Relaxed structures: Pt2Cu3

Biaxial strain was applied to Pt2Cu3 in the (0001) plane. Positive strain is tensile. Indices refer to the conventional cell of the ordered crystal (R-3m). On the cubic axes of the simpler crystal in which Cu and Pt aren't told apart, (0001) is of the type {111}. The atoms and the rest of the lattice relaxed, so that the only stress is the imposed one.

Pt2Cu3 (R-3m), relaxed in r2SCAN (our DFT code):
{"group": "R-3m", "cell": {"a": 2.692, "c": 31.68}, "sites": [["Cu", "3a", 0, 0, 0], ["Cu", "6c", 0, 0, 0.1973], ["Pt", "6c", 0, 0, 0.4011]]}

Pt2Cu3 (R-3m), relaxed in LDA (VASP):
{"group": "R-3m", "cell": {"a": 2.663, "c": 31.237}, "sites": [["Cu", "3a", 0, 0, 0], ["Cu", "6c", 0, 0, 0.1972], ["Pt", "6c", 0, 0, 0.4012]]}

Pt2Cu3 (R-3m), relaxed in vdW-DF3-opt1 (Quantum ESPRESSO):
{"group": "R-3m", "cell": {"a": 2.687, "c": 31.541}, "sites": [["Cu", "3a", 0, 0, 0], ["Cu", "6c", 0, 0, 0.1973], ["Pt", "6c", 0, 0, 0.4012]]}

Pt2Cu3 (R-3m), relaxed in r2SCAN+D3(BJ) (our DFT code):
{"group": "R-3m", "cell": {"a": 2.677, "c": 31.467}, "sites": [["Cu", "3a", 0, 0, 0], ["Cu", "6c", 0, 0, 0.1973], ["Pt", "6c", 0, 0, 0.4012]]}

Pt2Cu3 (R-3m), relaxed in HSE06 (our DFT code):
{"group": "R-3m", "cell": {"a": 2.688, "c": 32.223}, "sites": [["Cu", "3a", 0, 0, 0], ["Cu", "6c", 0, 0, 0.1979], ["Pt", "6c", 0, 0, 0.4009]]}

Pt2Cu3 (R-3m), relaxed in vdW-DF-C09 (SIESTA):
{"group": "R-3m", "cell": {"a": 2.679, "c": 31.719}, "sites": [["Cu", "3a", 0, 0, 0], ["Cu", "6c", 0, 0, 0.1974], ["Pt", "6c", 0, 0, 0.4012]]}

Pt2Cu3 (R-3m), -2.4% biaxial strain in the (0001) plane, relaxed in r2SCAN (our DFT code):
{"group": "R-3m", "cell": {"a": 2.628, "c": 32.357}, "sites": [["Cu", "3a", 0, 0, 0], ["Cu", "6c", 0, 0, 0.1972], ["Pt", "6c", 0, 0, 0.4011]]}

Pt2Cu3 (R-3m), -2.4% biaxial strain in the (0001) plane, relaxed in PBEsol (our DFT code):
{"group": "R-3m", "cell": {"a": 2.613, "c": 32.228}, "sites": [["Cu", "3a", 0, 0, 0], ["Cu", "6c", 0, 0, 0.1973], ["Pt", "6c", 0, 0, 0.4011]]}

Pt2Cu3 (R-3m), -2.4% biaxial strain in the (0001) plane, relaxed in r2SCAN+D3(BJ) (our DFT code):
{"group": "R-3m", "cell": {"a": 2.613, "c": 32.13}, "sites": [["Cu", "3a", 0, 0, 0], ["Cu", "6c", 0, 0, 0.1972], ["Pt", "6c", 0, 0, 0.4012]]}

Pt2Cu3 (R-3m), -2.4% biaxial strain in the (0001) plane, relaxed in HSE06 (our DFT code):
{"group": "R-3m", "cell": {"a": 2.623, "c": 32.732}, "sites": [["Cu", "3a", 0, 0, 0], ["Cu", "6c", 0, 0, 0.1978], ["Pt", "6c", 0, 0, 0.4009]]}

Pt2Cu3 (R-3m), -2.4% biaxial strain in the (0001) plane, relaxed in vdW-DF-C09 (SIESTA):
{"group": "R-3m", "cell": {"a": 2.615, "c": 32.322}, "sites": [["Cu", "3a", 0, 0, 0], ["Cu", "6c", 0, 0, 0.1973], ["Pt", "6c", 0, 0, 0.4012]]}

Pt2Cu3 (R-3m), -1.2% biaxial strain in the (0001) plane, relaxed in r2SCAN (our DFT code):
{"group": "R-3m", "cell": {"a": 2.66, "c": 32.024}, "sites": [["Cu", "3a", 0, 0, 0], ["Cu", "6c", 0, 0, 0.1973], ["Pt", "6c", 0, 0, 0.4011]]}

Pt2Cu3 (R-3m), -1.2% biaxial strain in the (0001) plane, relaxed in PBEsol (our DFT code):
{"group": "R-3m", "cell": {"a": 2.645, "c": 31.904}, "sites": [["Cu", "3a", 0, 0, 0], ["Cu", "6c", 0, 0, 0.1974], ["Pt", "6c", 0, 0, 0.4011]]}

Pt2Cu3 (R-3m), -1.2% biaxial strain in the (0001) plane, relaxed in r2SCAN+D3(BJ) (our DFT code):
{"group": "R-3m", "cell": {"a": 2.645, "c": 31.803}, "sites": [["Cu", "3a", 0, 0, 0], ["Cu", "6c", 0, 0, 0.1972], ["Pt", "6c", 0, 0, 0.4012]]}

Pt2Cu3 (R-3m), -1.2% biaxial strain in the (0001) plane, relaxed in HSE06 (our DFT code):
{"group": "R-3m", "cell": {"a": 2.656, "c": 32.48}, "sites": [["Cu", "3a", 0, 0, 0], ["Cu", "6c", 0, 0, 0.1978], ["Pt", "6c", 0, 0, 0.4009]]}

Pt2Cu3 (R-3m), -1.2% biaxial strain in the (0001) plane, relaxed in vdW-DF-C09 (SIESTA):
{"group": "R-3m", "cell": {"a": 2.647, "c": 32.019}, "sites": [["Cu", "3a", 0, 0, 0], ["Cu", "6c", 0, 0, 0.1974], ["Pt", "6c", 0, 0, 0.4012]]}

Pt2Cu3 (R-3m), +1.2% biaxial strain in the (0001) plane, relaxed in r2SCAN (our DFT code):
{"group": "R-3m", "cell": {"a": 2.725, "c": 31.337}, "sites": [["Cu", "3a", 0, 0, 0], ["Cu", "6c", 0, 0, 0.1974], ["Pt", "6c", 0, 0, 0.4011]]}

Pt2Cu3 (R-3m), +1.2% biaxial strain in the (0001) plane, relaxed in PBEsol (our DFT code):
{"group": "R-3m", "cell": {"a": 2.709, "c": 31.237}, "sites": [["Cu", "3a", 0, 0, 0], ["Cu", "6c", 0, 0, 0.1975], ["Pt", "6c", 0, 0, 0.4011]]}

Pt2Cu3 (R-3m), +1.2% biaxial strain in the (0001) plane, relaxed in r2SCAN+D3(BJ) (our DFT code):
{"group": "R-3m", "cell": {"a": 2.709, "c": 31.13}, "sites": [["Cu", "3a", 0, 0, 0], ["Cu", "6c", 0, 0, 0.1973], ["Pt", "6c", 0, 0, 0.4012]]}

Pt2Cu3 (R-3m), +1.2% biaxial strain in the (0001) plane, relaxed in HSE06 (our DFT code):
{"group": "R-3m", "cell": {"a": 2.72, "c": 31.945}, "sites": [["Cu", "3a", 0, 0, 0], ["Cu", "6c", 0, 0, 0.1979], ["Pt", "6c", 0, 0, 0.4009]]}

Pt2Cu3 (R-3m), +1.2% biaxial strain in the (0001) plane, relaxed in vdW-DF-C09 (SIESTA):
{"group": "R-3m", "cell": {"a": 2.711, "c": 31.404}, "sites": [["Cu", "3a", 0, 0, 0], ["Cu", "6c", 0, 0, 0.1974], ["Pt", "6c", 0, 0, 0.4012]]}

Pt2Cu3 (R-3m), +2.4% biaxial strain in the (0001) plane, relaxed in r2SCAN (our DFT code):
{"group": "R-3m", "cell": {"a": 2.757, "c": 30.999}, "sites": [["Cu", "3a", 0, 0, 0], ["Cu", "6c", 0, 0, 0.1974], ["Pt", "6c", 0, 0, 0.4011]]}

Pt2Cu3 (R-3m), +2.4% biaxial strain in the (0001) plane, relaxed in PBEsol (our DFT code):
{"group": "R-3m", "cell": {"a": 2.741, "c": 30.911}, "sites": [["Cu", "3a", 0, 0, 0], ["Cu", "6c", 0, 0, 0.1975], ["Pt", "6c", 0, 0, 0.4011]]}

Pt2Cu3 (R-3m), +2.4% biaxial strain in the (0001) plane, relaxed in LDA (VASP):
{"group": "R-3m", "cell": {"a": 2.727, "c": 30.559}, "sites": [["Cu", "3a", 0, 0, 0], ["Cu", "6c", 0, 0, 0.1973], ["Pt", "6c", 0, 0, 0.4012]]}

Pt2Cu3 (R-3m), +2.4% biaxial strain in the (0001) plane, relaxed in vdW-DF3-opt1 (Quantum ESPRESSO):
{"group": "R-3m", "cell": {"a": 2.752, "c": 30.861}, "sites": [["Cu", "3a", 0, 0, 0], ["Cu", "6c", 0, 0, 0.1973], ["Pt", "6c", 0, 0, 0.4012]]}

Pt2Cu3 (R-3m), +2.4% biaxial strain in the (0001) plane, relaxed in r2SCAN+D3(BJ) (our DFT code):
{"group": "R-3m", "cell": {"a": 2.741, "c": 30.799}, "sites": [["Cu", "3a", 0, 0, 0], ["Cu", "6c", 0, 0, 0.1973], ["Pt", "6c", 0, 0, 0.4012]]}

Pt2Cu3 (R-3m), +2.4% biaxial strain in the (0001) plane, relaxed in HSE06 (our DFT code):
{"group": "R-3m", "cell": {"a": 2.752, "c": 31.628}, "sites": [["Cu", "3a", 0, 0, 0], ["Cu", "6c", 0, 0, 0.1979], ["Pt", "6c", 0, 0, 0.4009]]}

Pt2Cu3 (R-3m), +2.4% biaxial strain in the (0001) plane, relaxed in vdW-DF-C09 (SIESTA):
{"group": "R-3m", "cell": {"a": 2.744, "c": 31.084}, "sites": [["Cu", "3a", 0, 0, 0], ["Cu", "6c", 0, 0, 0.1975], ["Pt", "6c", 0, 0, 0.4012]]}

Pt2Cu3 (R-3m), +2.4% biaxial strain in the (0001) plane, other dimensions held, relaxed in r2SCAN (our DFT code):
{"group": "R-3m", "cell": {"a": 2.757, "c": 31.68}, "sites": [["Cu", "3a", 0, 0, 0], ["Cu", "6c", 0, 0, 0.1976], ["Pt", "6c", 0, 0, 0.401]]}

Pt2Cu3 (R-3m), +2.4% biaxial strain in the (0001) plane, other dimensions held, relaxed in PBEsol (our DFT code):
{"group": "R-3m", "cell": {"a": 2.741, "c": 31.569}, "sites": [["Cu", "3a", 0, 0, 0], ["Cu", "6c", 0, 0, 0.1977], ["Pt", "6c", 0, 0, 0.401]]}

Pt2Cu3 (R-3m), +2.4% biaxial strain in the (0001) plane, other dimensions held, relaxed in r2SCAN+D3(BJ) (our DFT code):
{"group": "R-3m", "cell": {"a": 2.741, "c": 31.467}, "sites": [["Cu", "3a", 0, 0, 0], ["Cu", "6c", 0, 0, 0.1975], ["Pt", "6c", 0, 0, 0.4011]]}

Pt2Cu3 (R-3m), +2.4% biaxial strain in the (0001) plane, other dimensions held, relaxed in HSE06 (our DFT code):
{"group": "R-3m", "cell": {"a": 2.752, "c": 32.22}, "sites": [["Cu", "3a", 0, 0, 0], ["Cu", "6c", 0, 0, 0.1981], ["Pt", "6c", 0, 0, 0.4008]]}

Pt2Cu3 (R-3m), +2.4% biaxial strain in the (0001) plane, other dimensions held, relaxed in vdW-DF-C09 (SIESTA):
{"group": "R-3m", "cell": {"a": 2.744, "c": 31.721}, "sites": [["Cu", "3a", 0, 0, 0], ["Cu", "6c", 0, 0, 0.1976], ["Pt", "6c", 0, 0, 0.4011]]}
